Relaxed structures: FeCo5Al6

One point defect at a time was put into FeCo5Al6: Fe-on-Al antisite (next to 6 Co and 2 Fe); Fe-on-Co antisite (site 2 of 3). The perfect cell has 36 atoms. Its lattice was held, and the atoms relaxed.

FeCo5Al6 (Cmmm), relaxed in PBEsol (our DFT code):
{"group": "Cmmm", "cell": {"a": 3.992, "b": 11.979, "c": 5.65}, "sites": [["Al", "4l", 0, 0.5, 0.2479], ["Al", "8n", 0, 0.1657, 0.2484], ["Co", "2d", 0, 0, 0.5], ["Co", "4i", 0, 0.3321, 0], ["Co", "4j", 0, 0.3323, 0.5], ["Fe", "2a", 0, 0, 0]]}

FeCo5Al6 (Cmmm), relaxed in SG4 (VASP):
{"group": "Cmmm", "cell": {"a": 3.995, "b": 11.986, "c": 5.653}, "sites": [["Al", "4l", 0, 0.5, 0.2479], ["Al", "8n", 0, 0.1657, 0.2484], ["Co", "2d", 0, 0, 0.5], ["Co", "4i", 0, 0.332, 0], ["Co", "4j", 0, 0.3323, 0.5], ["Fe", "2a", 0, 0, 0]]}

A neutral Fe-on-Al antisite (next to 6 Co and 2 Fe) in FeCo5Al6 (Cmmm), 36-atom cell, spin-polarized, relaxed in PBEsol (our DFT code):
36
Lattice="3.9923 0 -5.6498 -5.9885 -5.9894 0 -5.9885 5.9894 0" pbc="T T T"
Co -3.988 -3.98 -5.648
Co 0 -3.991 -5.647
Fe -7.95 0 -5.631
Fe -4.024 0 -5.63
Fe -0.002 0 -5.647
Co -3.988 3.98 -5.648
Co 0 3.991 -5.647
Fe -5.988 0 -4.261
Al -1.988 -4.006 -4.241
Al -4 -1.983 -4.24
Al 0 -1.986 -4.246
Al -1.998 0 -4.248
Al 1.997 0 -4.249
Al -4 1.983 -4.24
Al 0 1.986 -4.246
Al -1.988 4.006 -4.241
Co -3.993 -3.981 -2.824
Co -5.989 -1.988 -2.838
Co -1.995 -2.007 -2.825
Co -7.977 0 -2.831
Co -4.001 0 -2.833
Co 0 0 -2.821
Co -5.989 1.988 -2.838
Co -1.995 2.007 -2.825
Co -3.993 3.981 -2.824
Al -5.989 -3.999 -1.408
Al -7.984 -1.987 -1.406
Al -3.992 -1.985 -1.403
Al -9.979 0 -1.404
Al -5.989 0 -1.415
Al -1.997 0 -1.401
Al -7.984 1.987 -1.406
Al -3.992 1.985 -1.403
Al -5.989 3.999 -1.408
Co -5.993 -2.008 0.001
Co -5.993 2.008 0.001

A neutral Fe-on-Al antisite (next to 6 Co and 2 Fe) in FeCo5Al6 (Cmmm), 36-atom cell, spin-polarized, relaxed in r2SCAN (our DFT code):
36
Lattice="3.9937 0 -5.6522 -5.9905 -5.9925 0 -5.9905 5.9925 0" pbc="T T T"
Co -3.991 -3.98 -5.651
Co -3.991 3.98 -5.651
Co -1.999 -2.011 -5.648
Fe -7.969 0 -5.647
Fe -4.013 0 -5.642
Fe -0.001 0 -5.648
Co -1.999 2.011 -5.648
Al -1.998 0 -4.253
Al 1.997 0 -4.252
Al -1.991 -4.01 -4.246
Al -3.998 -1.983 -4.245
Al 0 -1.986 -4.249
Fe -5.996 0 -4.243
Al -3.998 1.983 -4.245
Al 0 1.986 -4.249
Al -1.991 4.01 -4.246
Co -3.994 -3.983 -2.828
Co -5.989 -1.999 -2.833
Co -1.996 -2.009 -2.826
Co -7.989 0 -2.828
Co -3.994 0 -2.83
Co -0.001 0 -2.824
Co -5.989 1.999 -2.833
Co -1.996 2.009 -2.826
Co -3.994 3.983 -2.828
Al -5.993 -4.002 -1.407
Al -7.985 -1.987 -1.406
Al -3.992 -1.984 -1.404
Al -9.983 0 -1.402
Al -5.992 0 -1.408
Al -2 0 -1.401
Al -7.985 1.987 -1.406
Al -3.992 1.984 -1.404
Al -5.993 4.002 -1.407
Co -3.993 -3.987 -0.003
Co -3.993 3.987 -0.003

A neutral Fe-on-Co antisite (site 2 of 3) in FeCo5Al6 (Cmmm), 36-atom cell, relaxed in PBEsol (our DFT code):
36
Lattice="3.9923 0 -5.6498 -5.9885 -5.9894 0 -5.9885 5.9894 0" pbc="T T T"
Co -3.987 -3.988 -5.648
Co -1.993 -2.009 -5.647
Fe -3.985 0.006 -5.649
Al -5.988 -0.01 -4.255
Al 0 1.997 -4.253
Al -1.987 4.002 -4.254
Al -1.998 -4.004 -4.248
Al -4.002 -1.987 -4.25
Al 0.001 -1.986 -4.246
Al -1.998 0.001 -4.249
Al 1.997 0 -4.249
Al -3.991 1.986 -4.249
Co -3.991 -3.985 -2.819
Co -5.992 -2.009 -2.809
Co -1.996 -2.009 -2.825
Co -7.985 0.003 -2.825
Co -3.991 0.005 -2.82
Co -0.001 0.005 -2.83
Co -5.99 2.004 -2.831
Co -1.996 2.006 -2.825
Co -3.989 3.98 -2.841
Al -5.99 -4.003 -1.401
Al -7.994 -1.987 -1.396
Al -3.993 -1.986 -1.404
Al -9.981 -0.01 -1.395
Al -5.989 0 -1.401
Al -1.995 0.001 -1.401
Al -7.983 1.986 -1.402
Al -3.993 1.997 -1.397
Al -5.978 4.003 -1.4
Co -3.992 -3.977 0
Fe -3.992 -0.001 0
Fe -0.007 0.006 -0.001
Co -5.994 2.001 -0.002
Co -7.988 3.981 -0.003
Fe -3.992 3.981 0

A neutral Fe-on-Co antisite (site 2 of 3) in FeCo5Al6 (Cmmm), 36-atom cell, relaxed in SG4 (VASP):
36
Lattice="3.9949 0 -5.6532 -5.9923 -5.9932 0 -5.9923 5.9932 0" pbc="T T T"
Co -3.989 -3.99 -5.652
Fe -3.987 0.007 -5.652
Co -1.994 -2.01 -5.65
Al -1.999 -4.006 -4.25
Al -4.005 -1.988 -4.252
Al -5.992 -0.01 -4.258
Al -1.999 0.001 -4.251
Al 1.998 0 -4.252
Al -3.993 1.987 -4.251
Al 0 1.998 -4.255
Al -1.988 4.005 -4.257
Al 0.001 -1.987 -4.248
Co -3.994 -3.988 -2.82
Co -5.996 -2.01 -2.81
Co -1.997 -2.01 -2.827
Co -7.99 0.003 -2.827
Co -3.993 0.005 -2.822
Co -0.001 0.005 -2.832
Co -5.993 2.005 -2.833
Co -1.997 2.007 -2.827
Co -3.991 3.983 -2.843
Al -5.994 -4.006 -1.402
Al -7.999 -1.988 -1.396
Al -3.996 -1.987 -1.405
Al -9.988 -0.01 -1.395
Al -5.993 0 -1.402
Al -1.996 0.001 -1.402
Al -7.988 1.987 -1.403
Al -3.995 1.998 -1.398
Al -5.982 4.005 -1.401
Co -3.995 -3.979 0
Fe -3.995 -0.001 0
Fe -0.007 0.007 -0.001
Co -5.998 2.003 -0.002
Co -7.993 3.983 -0.003
Fe -3.995 3.982 0

A neutral Fe-on-Co antisite (site 2 of 3) in FeCo5Al6 (Cmmm), 36-atom cell, relaxed in r2SCAN (our DFT code):
36
Lattice="3.9937 0 -5.6522 -5.9905 -5.9925 0 -5.9905 5.9925 0" pbc="T T T"
Co -3.987 -3.988 -5.651
Fe -3.984 0.009 -5.651
Co -1.994 -2.013 -5.648
Al -1.999 -4.008 -4.251
Al -4.006 -1.985 -4.256
Al 0.001 -1.985 -4.25
Al -5.991 -0.014 -4.265
Al -1.998 0.001 -4.255
Al 1.998 0 -4.256
Al -3.992 1.985 -4.253
Al 0 1.997 -4.258
Al -1.986 4.008 -4.261
Co -3.993 -3.988 -2.82
Co -5.994 -2.01 -2.808
Co -1.997 -2.009 -2.826
Co -7.987 0.002 -2.826
Co -3.993 0.005 -2.821
Co -0.001 0.005 -2.831
Co -5.991 2.005 -2.832
Co -1.997 2.008 -2.826
Co -3.99 3.983 -2.844
Al -5.992 -4.007 -1.399
Al -7.999 -1.984 -1.391
Al -3.995 -1.985 -1.402
Al -9.984 -0.014 -1.387
Al -5.991 0 -1.396
Al -1.996 0.001 -1.397
Al -7.986 1.985 -1.401
Al -3.994 1.997 -1.395
Al -5.978 4.008 -1.396
Co -3.994 -3.976 0
Fe -3.994 -0.001 0
Fe -0.01 0.009 -0.001
Co -5.997 2.005 -0.002
Co -7.99 3.979 -0.004
Fe -3.994 3.975 0
